Relaxed structures: Mg2Cd4Se5Te

In Mg2Cd4Se5Te, one Mg atom in 8 (next to 3 Se and 1 Te) was replaced by Be, Al or Zn. All runs used one cell of 48 atoms, in which the atoms and the lattice relaxed.

Mg2Cd4Se5Te (P3m1), relaxed in PBEsol (Quantum ESPRESSO):
{"group": "P3m1", "cell": {"a": 4.331, "c": 21.104}, "sites": [["Cd", "1a", 0, 0, 0.5076], ["Cd", "1a", 0, 0, 0.8299], ["Cd", "1c", "2/3", "1/3", 0.3424], ["Cd", "1c", "2/3", "1/3", 0.996], ["Mg", "1a", 0, 0, 0.1551], ["Mg", "1c", "2/3", "1/3", 0.6671], ["Se", "1a", 0, 0, 0.6329], ["Se", "1a", 0, 0, 0.9553], ["Se", "1c", "2/3", "1/3", 0.1213], ["Se", "1c", "2/3", "1/3", 0.467], ["Se", "1c", "2/3", "1/3", 0.7894], ["Te", "1a", 0, 0, 0.2876]]}

Be substituting for Mg (next to 3 Se and 1 Te) in Mg2Cd4Se5Te (P3m1), 1 in 8, relaxed in r2SCAN (VASP):
{"group": "P3m1", "cell": {"a": 8.65, "c": 21.201}, "sites": [["Be", "1a", 0, 0, 0.1565], ["Cd", "1a", 0, 0, 0.5088], ["Cd", "1a", 0, 0, 0.8276], ["Cd", "1b", "1/3", "2/3", 0.3414], ["Cd", "1b", "1/3", "2/3", 0.9956], ["Cd", "3d", 0.3252, 0.1626, 0.3388], ["Cd", "3d", 0.3253, 0.1626, 0.0008], ["Cd", "3d", 0.5003, 0.0006, 0.8327], ["Cd", "3d", 0.5007, 0.0014, 0.5063], ["Mg", "1b", "1/3", "2/3", 0.6678], ["Mg", "3d", 0.0022, 0.5011, 0.1551], ["Mg", "3d", 0.3349, 0.1675, 0.6672], ["Se", "1a", 0, 0, 0.6339], ["Se", "1a", 0, 0, 0.9529], ["Se", "1b", "1/3", "2/3", 0.1212], ["Se", "1b", "1/3", "2/3", 0.4659], ["Se", "1b", "1/3", "2/3", 0.7899], ["Se", "3d", 0.0002, 0.5001, 0.6321], ["Se", "3d", 0.3048, 0.1524, 0.1264], ["Se", "3d", 0.3309, 0.1654, 0.464], ["Se", "3d", 0.3357, 0.1679, 0.7886], ["Se", "3d", 0.5022, 0.0044, 0.9584], ["Te", "1a", 0, 0, 0.2751], ["Te", "3d", 0.5002, 0.0005, 0.2863]]}

Be substituting for Mg (next to 3 Se and 1 Te) in Mg2Cd4Se5Te (P3m1), 1 in 8, relaxed in PBEsol (Quantum ESPRESSO):
{"group": "P3m1", "cell": {"a": 8.607, "c": 21.026}, "sites": [["Be", "1a", 0, 0, 0.156], ["Cd", "1a", 0, 0, 0.5084], ["Cd", "1a", 0, 0, 0.8277], ["Cd", "1b", "1/3", "2/3", 0.3412], ["Cd", "1b", "1/3", "2/3", 0.9951], ["Cd", "3d", 0.3246, 0.1623, 0.3389], ["Cd", "3d", 0.3248, 0.1624, 0.0009], ["Cd", "3d", 0.5004, 0.0007, 0.8332], ["Cd", "3d", 0.5007, 0.0013, 0.5056], ["Mg", "1b", "1/3", "2/3", 0.6679], ["Mg", "3d", 0.0014, 0.5007, 0.1545], ["Mg", "3d", 0.3352, 0.1676, 0.6671], ["Se", "1a", 0, 0, 0.6336], ["Se", "1a", 0, 0, 0.9531], ["Se", "1b", "1/3", "2/3", 0.1206], ["Se", "1b", "1/3", "2/3", 0.4657], ["Se", "1b", "1/3", "2/3", 0.7912], ["Se", "3d", 0.0004, 0.5002, 0.6314], ["Se", "3d", 0.3023, 0.1511, 0.1265], ["Se", "3d", 0.3308, 0.1654, 0.464], ["Se", "3d", 0.3359, 0.168, 0.7896], ["Se", "3d", 0.5024, 0.0048, 0.959], ["Te", "1a", 0, 0, 0.2748], ["Te", "3d", 0.5004, 0.0009, 0.2865]]}

Al substituting for Mg (next to 3 Se and 1 Te) in Mg2Cd4Se5Te (P3m1), 1 in 8, relaxed in r2SCAN (VASP):
{"group": "P3m1", "cell": {"a": 8.714, "c": 21.236}, "sites": [["Al", "1a", 0, 0, 0.1571], ["Cd", "1a", 0, 0, 0.5085], ["Cd", "1a", 0, 0, 0.8273], ["Cd", "1b", "1/3", "2/3", 0.3446], ["Cd", "1b", "1/3", "2/3", 0.9945], ["Cd", "3d", 0.0002, 0.5001, 0.8303], ["Cd", "3d", 0.3298, 0.1649, 0.9949], ["Cd", "3d", 0.3359, 0.168, 0.3416], ["Cd", "3d", 0.5008, 0.0016, 0.5075], ["Mg", "1b", "1/3", "2/3", 0.6673], ["Mg", "3d", 0.0037, 0.5018, 0.1558], ["Mg", "3d", 0.3341, 0.167, 0.6674], ["Se", "1a", 0, 0, 0.634], ["Se", "1a", 0, 0, 0.9537], ["Se", "1b", "1/3", "2/3", 0.1214], ["Se", "1b", "1/3", "2/3", 0.4681], ["Se", "1b", "1/3", "2/3", 0.7892], ["Se", "3d", 0.3173, 0.1587, 0.1239], ["Se", "3d", 0.332, 0.166, 0.4657], ["Se", "3d", 0.3347, 0.1674, 0.7889], ["Se", "3d", 0.5001, 0.0002, 0.6333], ["Se", "3d", 0.5007, 0.0014, 0.9569], ["Te", "1a", 0, 0, 0.2827], ["Te", "3d", 0.0023, 0.5011, 0.2867]]}

Al substituting for Mg (next to 3 Se and 1 Te) in Mg2Cd4Se5Te (P3m1), 1 in 8, relaxed in PBEsol (Quantum ESPRESSO):
{"group": "P3m1", "cell": {"a": 8.674, "c": 21.057}, "sites": [["Al", "1a", 0, 0, 0.1572], ["Cd", "1a", 0, 0, 0.5079], ["Cd", "1a", 0, 0, 0.8274], ["Cd", "1b", "1/3", "2/3", 0.345], ["Cd", "1b", "1/3", "2/3", 0.9942], ["Cd", "3d", 0.0002, 0.5001, 0.8307], ["Cd", "3d", 0.3295, 0.1648, 0.9946], ["Cd", "3d", 0.3363, 0.1682, 0.3416], ["Cd", "3d", 0.5009, 0.0018, 0.507], ["Mg", "1b", "1/3", "2/3", 0.6672], ["Mg", "3d", 0.0031, 0.5015, 0.1553], ["Mg", "3d", 0.3341, 0.167, 0.6672], ["Se", "1a", 0, 0, 0.6334], ["Se", "1a", 0, 0, 0.9538], ["Se", "1b", "1/3", "2/3", 0.1208], ["Se", "1b", "1/3", "2/3", 0.4685], ["Se", "1b", "1/3", "2/3", 0.7902], ["Se", "3d", 0.3172, 0.1586, 0.1233], ["Se", "3d", 0.332, 0.166, 0.4658], ["Se", "3d", 0.3348, 0.1674, 0.7899], ["Se", "3d", 0.5001, 0.0001, 0.6328], ["Se", "3d", 0.5008, 0.0015, 0.9573], ["Te", "1a", 0, 0, 0.2838], ["Te", "3d", 0.0028, 0.5014, 0.2871]]}

Zn substituting for Mg (next to 3 Se and 1 Te) in Mg2Cd4Se5Te (P3m1), 1 in 8, relaxed in r2SCAN (VASP):
{"group": "P3m1", "cell": {"a": 8.683, "c": 21.248}, "sites": [["Cd", "1a", 0, 0, 0.5082], ["Cd", "1a", 0, 0, 0.8289], ["Cd", "1b", "1/3", "2/3", 0.3422], ["Cd", "1b", "1/3", "2/3", 0.9959], ["Cd", "3d", 0.3299, 0.1649, 0.998], ["Cd", "3d", 0.3321, 0.1661, 0.3408], ["Cd", "3d", 0.5001, 0.0002, 0.8308], ["Cd", "3d", 0.5004, 0.0007, 0.5074], ["Mg", "1b", "1/3", "2/3", 0.6674], ["Mg", "3d", 0.0011, 0.5006, 0.155], ["Mg", "3d", 0.3339, 0.1669, 0.6672], ["Se", "1a", 0, 0, 0.6335], ["Se", "1a", 0, 0, 0.9541], ["Se", "1b", "1/3", "2/3", 0.1214], ["Se", "1b", "1/3", "2/3", 0.4667], ["Se", "1b", "1/3", "2/3", 0.789], ["Se", "3d", 0, 0.5, 0.6329], ["Se", "3d", 0.323, 0.1615, 0.1235], ["Se", "3d", 0.3325, 0.1663, 0.4657], ["Se", "3d", 0.3342, 0.1671, 0.7885], ["Se", "3d", 0.5009, 0.0018, 0.9563], ["Te", "1a", 0, 0, 0.2835], ["Te", "3d", 0.0006, 0.5003, 0.2866], ["Zn", "1a", 0, 0, 0.1582]]}

Zn substituting for Mg (next to 3 Se and 1 Te) in Mg2Cd4Se5Te (P3m1), 1 in 8, relaxed in PBEsol (Quantum ESPRESSO):
{"group": "P3m1", "cell": {"a": 8.639, "c": 21.081}, "sites": [["Cd", "1a", 0, 0, 0.5078], ["Cd", "1a", 0, 0, 0.829], ["Cd", "1b", "1/3", "2/3", 0.3423], ["Cd", "1b", "1/3", "2/3", 0.9955], ["Cd", "3d", 0.3296, 0.1648, 0.9978], ["Cd", "3d", 0.3316, 0.1658, 0.341], ["Cd", "3d", 0.5001, 0.0003, 0.8312], ["Cd", "3d", 0.5003, 0.0006, 0.5069], ["Mg", "1b", "1/3", "2/3", 0.6674], ["Mg", "3d", 0.0008, 0.5004, 0.1546], ["Mg", "3d", 0.334, 0.167, 0.6671], ["Se", "1a", 0, 0, 0.633], ["Se", "1a", 0, 0, 0.9542], ["Se", "1b", "1/3", "2/3", 0.1209], ["Se", "1b", "1/3", "2/3", 0.4667], ["Se", "1b", "1/3", "2/3", 0.7901], ["Se", "3d", 0.0001, 0.5001, 0.6323], ["Se", "3d", 0.321, 0.1605, 0.1233], ["Se", "3d", 0.3324, 0.1662, 0.4657], ["Se", "3d", 0.3344, 0.1672, 0.7894], ["Se", "3d", 0.501, 0.002, 0.9567], ["Te", "1a", 0, 0, 0.2835], ["Te", "3d", 0.0003, 0.5002, 0.287], ["Zn", "1a", 0, 0, 0.1576]]}
